Crystal record: Sc5RuAg4 (P4/mmm)

Sc5RuAg4 was built from Sc5NiAg4 (P4/mmm) by replacing Ni by Ru.

r2SCAN: meta-GGA DFT (our DFT code), gave the structure
PBEsol: plane-wave DFT (our DFT code), relaxed for itself
PET-OMat-S: machine-learned potential, relaxed for itself
MS1: meta-GGA DFT (VASP), relaxed for itself

Computing times, on virtual CPUs of a shared AMD EPYC server
Method | k-points | One run
r2SCAN (our DFT code) | 10×10×2 | 74 s on 1 CPU
PBEsol (our DFT code) | 10×10×2 | 40 s on 1 CPU
SCAN (VASP) | 10×10×2 | not given
MS1 (VASP) | 10×10×2 | not given
PET-OMat-S | n/a | under 1 s on 1 CPU
One run is the wall time to compute the 10-atom cell from scratch, at fixed geometry with those k-points, plus any analysis of its bands, orbitals and charges, which differs between methods.

MS1 is a meta-GGA “made simple”, with one fitted parameter. The density of states is a broadened average over interpolated bands, and can be 20% or more from the value at the Fermi level itself.

The crystal is tetragonal (P4/mmm). Its primitive cell in POSCAR format:
Sc5RuAg4
1.0
3.3172 0 0
0 3.3172 0
0 0 17.3688
Sc Ru Ag
5 1 4
Direct
0 0 0
0 0 0.2058
0 0 0.7942
0 0 0.4129
0 0 0.5871
0.5 0.5 0.5
0.5 0.5 0.1014
0.5 0.5 0.8986
0.5 0.5 0.308
0.5 0.5 0.692

Property | r2SCAN | PBEsol | PET-OMat-S | MS1
Formation energy (eV/atom) | −0.379 | −0.376 | −0.365 | −0.456
Volume per atom (Å³) | 19.11 | 18.57 | 19.51 | 19.22
Bulk modulus (GPa) | 99 | 102 | 88 | n/a
Density of states at E_F (states/eV per atom) | 0.70 | 0.81 | n/a | 0.66
Shear modulus (GPa) | 39 | 40 | 34 | n/a
Debye temperature from elasticity (K) | 305 | 308 | 286 | n/a
Highest phonon at Γ (cm⁻¹) | n/a | 293 | 287 | n/a

It has no band gap in r2SCAN, and the states at the Fermi level are mainly Sc d.

At 0 K, PBEsol finds no imaginary vibration at the zone centre.